Relaxed structures: Cd4SSe2Te

In Cd4SSe2Te, one Cd atom in 16 (next to 1 S, 1 Se and 2 Te) was replaced by Al, In or Bi. All runs used one cell of 32 atoms, in which the atoms and the lattice relaxed.

Cd4SSe2Te (Pma2), relaxed in r2SCAN:
{"group": "Pma2", "cell": {"a": 8.742, "b": 8.742, "c": 6.155}, "sites": [["Cd", "2c", 0.25, 0.5071, 0.534], ["Cd", "2c", 0.25, 0.9948, 0.4968], ["Cd", "4d", 0.006, 0.7617, 0.9849], ["S", "2c", 0.25, 0.7589, 0.7499], ["Se", "2a", 0, 0, 0.2505], ["Se", "2c", 0.25, 0.2424, 0.7496], ["Te", "2b", 0, 0.5, 0.2495]]}

Al substituting for Cd (next to 1 S, 1 Se and 2 Te) in Cd4SSe2Te (Pma2), 1 in 16, relaxed in r2SCAN:
32
Lattice="-8.7544 0.0052 -6.1649 8.7544 0.0052 -6.1649 0 -8.7088 6.1723" pbc="T T T"
Cd -2.19 -0.043 -9.22
Te -0.02 -4.344 -7.729
Se 0.006 -0.02 -7.694
Se 4.372 -0.02 -7.694
Cd -4.348 -2.057 -6.078
Cd 0.042 -6.581 -6.041
Cd -0.065 -2.103 -6.047
Cd 4.443 -2.103 -6.047
Se -2.21 -6.595 -4.636
Se -6.566 -2.074 -4.618
S -2.209 -2.099 -4.641
S 6.587 -2.099 -4.641
S 2.189 -6.359 -4.483
Se 2.189 -2.317 -4.516
Cd -6.566 -4.409 -3.306
Al 2.189 -4.407 -3.259
Cd -2.182 -4.291 -3.331
Cd 6.559 -4.291 -3.331
Cd -2.187 -0.048 -3.055
Cd 2.189 -8.619 -3.03
Te 0.108 -4.36 -1.642
Te 4.269 -4.36 -1.642
Te -4.357 -4.349 -1.564
Se -4.386 -8.677 -1.522
Cd -4.419 -6.586 0.123
Cd 0.078 -6.644 0.095
Cd 4.299 -6.644 0.095
Cd -0.029 -2.062 0.087
Se -2.167 -6.6 1.529
S 2.189 -6.637 1.55
Cd 2.189 -8.692 3.127
Se 0.009 -8.683 4.643

Al substituting for Cd (next to 1 S, 1 Se and 2 Te) in Cd4SSe2Te (Pma2), 1 in 16, relaxed in PBEsol:
32
Lattice="-8.6716 0.0051 -6.1113 8.6716 0.0051 -6.1113 0 -8.6319 6.1186" pbc="T T T"
Cd -2.17 -0.042 -9.143
Te -0.018 -4.306 -7.661
Se 0.003 -0.019 -7.628
Se 4.332 -0.019 -7.628
Cd 0.042 -6.522 -5.989
Cd -0.067 -2.086 -5.996
Cd 4.402 -2.086 -5.996
Cd -4.306 -2.041 -6.026
Se -2.19 -6.534 -4.594
Se -6.504 -2.064 -4.576
S -2.189 -2.08 -4.6
S 6.524 -2.08 -4.6
S 2.168 -6.331 -4.459
Se 2.168 -2.274 -4.488
Cd -6.504 -4.374 -3.274
Cd -2.161 -4.249 -3.298
Cd 6.496 -4.249 -3.298
Al 2.168 -4.371 -3.236
Cd 2.168 -8.549 -3.004
Cd -2.166 -0.047 -3.031
Te 0.096 -4.321 -1.618
Te 4.24 -4.321 -1.618
Se -4.343 -8.601 -1.508
Te -4.317 -4.311 -1.55
Cd 0.079 -6.583 0.093
Cd 4.257 -6.583 0.093
Cd -4.378 -6.527 0.122
Cd -0.03 -2.046 0.086
S 2.168 -6.576 1.538
Se -2.146 -6.539 1.518
Cd 2.168 -8.611 3.101
Se 0.007 -8.606 4.603

Al substituting for Cd (next to 1 S, 1 Se and 2 Te) in Cd4SSe2Te (Pma2), 1 in 16, relaxed in HSE06:
32
Lattice="-8.7536 0 -6.1788 8.7536 0 -6.1788 0 -8.7275 6.1788" pbc="T T T"
Cd -2.189 -0.049 -9.249
Te -0.021 -4.363 -7.744
Se 0.004 -0.027 -7.707
Se 4.373 -0.027 -7.707
Cd 0.036 -6.608 -6.064
Cd -4.348 -2.07 -6.097
Cd -0.069 -2.119 -6.066
Cd 4.446 -2.119 -6.066
Se -2.215 -6.606 -4.65
Se -6.565 -2.094 -4.629
S -2.209 -2.112 -4.649
S 6.585 -2.112 -4.649
S 2.188 -6.381 -4.502
Se 2.188 -2.323 -4.524
Cd -6.565 -4.426 -3.309
Al 2.188 -4.424 -3.281
Cd -2.18 -4.303 -3.332
Cd 6.557 -4.303 -3.332
Cd -2.187 -0.049 -3.07
Cd 2.188 -8.655 -3.046
Te 0.116 -4.369 -1.653
Te 4.261 -4.369 -1.653
Te -4.356 -4.363 -1.565
Se -4.383 -8.704 -1.53
Cd 0.082 -6.661 0.08
Cd 4.295 -6.661 0.08
Cd -4.413 -6.608 0.115
Cd -0.029 -2.07 0.082
Se -2.162 -6.606 1.529
S 2.188 -6.646 1.548
Cd 2.188 -8.706 3.13
Se 0.006 -8.704 4.649

In substituting for Cd (next to 1 S, 1 Se and 2 Te) in Cd4SSe2Te (Pma2), 1 in 16, relaxed in r2SCAN:
32
Lattice="-8.7668 0.001 -6.1803 8.7668 0.001 -6.1803 0 -8.7815 6.1817" pbc="T T T"
Cd -2.192 -0.044 -9.253
Te -0.005 -4.39 -7.72
Se -4.384 -0.001 -7.729
Se 0.001 -0.001 -7.728
Se 4.383 -0.001 -7.728
Cd 0.032 -6.69 -6.096
Cd -4.335 -2.064 -6.069
Cd -0.08 -2.091 -6.098
Cd 4.463 -2.091 -6.098
Se -2.195 -6.652 -4.633
S 2.192 -6.651 -4.62
Se -6.575 -2.138 -4.635
S -2.194 -2.116 -4.632
Se 2.192 -2.126 -4.631
S 6.578 -2.116 -4.632
Cd -6.575 -4.449 -3.296
In 2.192 -4.441 -3.299
Cd -2.217 -4.328 -3.333
Cd 6.601 -4.328 -3.333
Cd 2.192 -8.763 -3.061
Cd -2.192 -0.045 -3.073
Te -4.378 -4.391 -1.54
Te -0.013 -4.394 -1.54
Te 4.397 -4.394 -1.54
Se 0.001 -0.002 -1.549
Cd -4.415 -6.691 0.084
Cd 0.061 -6.719 0.113
Cd 4.323 -6.719 0.113
Cd -0.049 -2.065 0.111
Se -2.188 -6.653 1.547
S 2.192 -6.652 1.548
Cd 2.192 -8.702 3.122

In substituting for Cd (next to 1 S, 1 Se and 2 Te) in Cd4SSe2Te (Pma2), 1 in 16, relaxed in PBEsol:
32
Lattice="-8.6857 0.0015 -6.1293 8.6857 0.0015 -6.1293 0 -8.6967 6.1314" pbc="T T T"
Cd -2.172 -0.042 -9.178
Te -0.005 -4.347 -7.659
Se -4.343 0.002 -7.665
Se 0.001 -0.002 -7.665
Se 4.342 -0.002 -7.665
Cd 0.034 -6.62 -6.044
Cd -0.082 -2.075 -6.048
Cd 4.425 -2.075 -6.048
Cd -4.296 -2.044 -6.021
Se -2.176 -6.585 -4.596
S 2.171 -6.585 -4.582
Se -6.514 -2.119 -4.595
S -2.176 -2.094 -4.595
Se 2.171 -2.106 -4.599
S 6.519 -2.094 -4.595
Cd -6.514 -4.409 -3.267
In 2.171 -4.396 -3.256
Cd -2.198 -4.282 -3.308
Cd 6.541 -4.282 -3.308
Cd 2.171 -8.674 -3.036
Cd -2.171 -0.043 -3.048
Te -0.027 -4.353 -1.52
Te 4.37 -4.353 -1.52
Te -4.338 -4.349 -1.529
Se 0.001 0.001 -1.536
Cd 0.063 -6.655 0.113
Cd 4.28 -6.655 0.113
Cd -4.377 -6.621 0.085
Cd -0.047 -2.046 0.109
Se -2.167 -6.586 1.534
S 2.171 -6.591 1.537
Cd 2.171 -8.622 3.096

In substituting for Cd (next to 1 S, 1 Se and 2 Te) in Cd4SSe2Te (Pma2), 1 in 16, relaxed in HSE06:
32
Lattice="-8.7608 -0.002 -6.1903 8.7608 -0.002 -6.1903 0 -8.8048 6.1874" pbc="T T T"
Cd -2.191 -0.046 -9.273
Te -0.005 -4.406 -7.726
Se -4.379 -0.008 -7.74
Cd 0.029 -6.719 -6.115
Cd -4.331 -2.08 -6.084
Cd -0.077 -2.099 -6.111
Cd 4.458 -2.099 -6.111
Se -2.196 -6.665 -4.637
S 2.19 -6.709 -4.645
Se -6.571 -2.157 -4.641
S -2.192 -2.128 -4.634
Se 2.19 -2.112 -4.642
S 6.572 -2.128 -4.634
Cd -6.571 -4.465 -3.295
In 2.19 -4.465 -3.338
Cd -2.209 -4.341 -3.321
Cd 6.589 -4.341 -3.321
Cd 2.19 -8.804 -3.075
Cd -2.19 -0.044 -3.083
Se -0.002 -8.806 -1.55
Se 4.382 -8.806 -1.55
Te -4.376 -4.404 -1.536
Te -0.002 -4.404 -1.54
Te 4.383 -4.404 -1.54
Se -0.001 -0.005 -1.55
Cd -4.409 -6.717 0.076
Cd 0.059 -6.73 0.103
Cd 4.322 -6.73 0.103
Cd -0.05 -2.078 0.106
S 2.19 -6.659 1.548
Se -2.185 -6.663 1.553
Cd 2.19 -8.719 3.116

Bi substituting for Cd (next to 1 S, 1 Se and 2 Te) in Cd4SSe2Te (Pma2), 1 in 16, relaxed in r2SCAN:
32
Lattice="-8.6843 -0.0144 -6.1584 8.6843 -0.0144 -6.1584 0 -8.8919 6.1379" pbc="T T T"
Cd -2.17 -0.073 -9.274
Cd 2.171 -0.133 -9.127
Se -4.3 -0.061 -7.683
Te -0.019 -4.474 -7.595
Cd -0.019 -6.876 -6.082
Cd -4.322 -2.166 -6.052
Cd -0.112 -2.082 -6.075
Cd 4.454 -2.082 -6.075
S 2.171 -7.178 -4.765
Se 2.171 -1.772 -4.716
Se -2.214 -6.725 -4.592
Se -6.513 -2.249 -4.554
S -2.202 -2.182 -4.588
S 6.545 -2.182 -4.588
Bi 2.171 -4.512 -3.891
Cd -6.513 -4.531 -3.209
Cd -2.15 -4.397 -3.248
Cd 6.492 -4.397 -3.248
Cd -2.172 -0.059 -3.116
Te 0.119 -4.441 -1.575
Te 4.223 -4.441 -1.575
Se -0.04 -8.868 -1.543
Se 4.382 -8.868 -1.543
Se -0.042 -0.046 -1.524
Te -4.323 -4.46 -1.436
Cd -4.323 -6.862 0.077
Cd 0.082 -6.753 0.078
Cd 4.26 -6.753 0.078
Cd -0.02 -2.152 0.106
Se -2.129 -6.711 1.566
S 2.171 -6.676 1.579
Cd 2.171 -8.679 3.189

Bi substituting for Cd (next to 1 S, 1 Se and 2 Te) in Cd4SSe2Te (Pma2), 1 in 16, relaxed in PBEsol:
32
Lattice="-8.6528 -0.0126 -6.0982 8.6528 -0.0126 -6.0982 0 -8.8444 6.0803" pbc="T T T"
Cd -2.155 -0.067 -9.192
Cd 2.163 -0.135 -9.076
Se -4.291 -0.027 -7.628
Te -0.009 -4.448 -7.535
Cd 0.006 -6.819 -6.025
Cd -4.305 -2.085 -5.998
Cd -0.099 -2.089 -6.016
Cd 4.426 -2.089 -6.016
S 2.163 -7.055 -4.666
Se -2.198 -6.687 -4.569
S -2.196 -2.159 -4.567
S 6.522 -2.159 -4.567
Se 2.163 -1.846 -4.62
Se -6.49 -2.245 -4.543
Bi 2.163 -4.482 -3.531
Cd -2.214 -4.364 -3.28
Cd 6.54 -4.364 -3.28
Cd -6.49 -4.51 -3.194
Cd -2.171 -0.054 -3.094
Se -0.025 -8.851 -1.539
Se 4.352 -8.851 -1.539
Te -0.003 -4.422 -1.516
Te 4.329 -4.422 -1.516
Se -0.036 -0.014 -1.53
Te -4.318 -4.435 -1.436
Cd -4.332 -6.806 0.073
Cd 0.082 -6.783 0.084
Cd 4.244 -6.783 0.084
Cd -0.021 -2.072 0.1
Se -2.129 -6.674 1.529
S 2.163 -6.641 1.539
Cd 2.163 -8.632 3.128

Bi substituting for Cd (next to 1 S, 1 Se and 2 Te) in Cd4SSe2Te (Pma2), 1 in 16, relaxed in HSE06:
32
Lattice="-8.7135 -0.0143 -6.1677 8.7135 -0.0143 -6.1677 0 -8.9162 6.1474" pbc="T T T"
Cd -2.174 -0.068 -9.283
Cd 2.178 -0.125 -9.167
Se -4.322 -0.051 -7.701
Te -0.018 -4.486 -7.618
Cd -0.009 -6.887 -6.1
Cd -4.333 -2.145 -6.059
Cd -0.11 -2.097 -6.09
Cd 4.467 -2.097 -6.09
S 2.178 -7.147 -4.754
Se 2.178 -1.833 -4.706
Se -2.213 -6.744 -4.609
Se -6.535 -2.257 -4.574
S -2.207 -2.182 -4.602
S 6.564 -2.182 -4.602
Bi 2.178 -4.52 -3.759
Cd -2.176 -4.407 -3.274
Cd 6.533 -4.407 -3.274
Cd -6.535 -4.545 -3.22
Cd -2.183 -0.054 -3.115
Te 0.085 -4.454 -1.562
Te 4.271 -4.454 -1.562
Se -0.028 -8.903 -1.548
Se 4.385 -8.903 -1.548
Te -4.339 -4.472 -1.45
Se -0.035 -0.037 -1.534
Cd -4.347 -6.873 0.068
Cd 0.08 -6.796 0.084
Cd 4.277 -6.796 0.084
Cd -0.023 -2.131 0.108
Se -2.143 -6.73 1.559
S 2.178 -6.699 1.573
Cd 2.178 -8.718 3.17
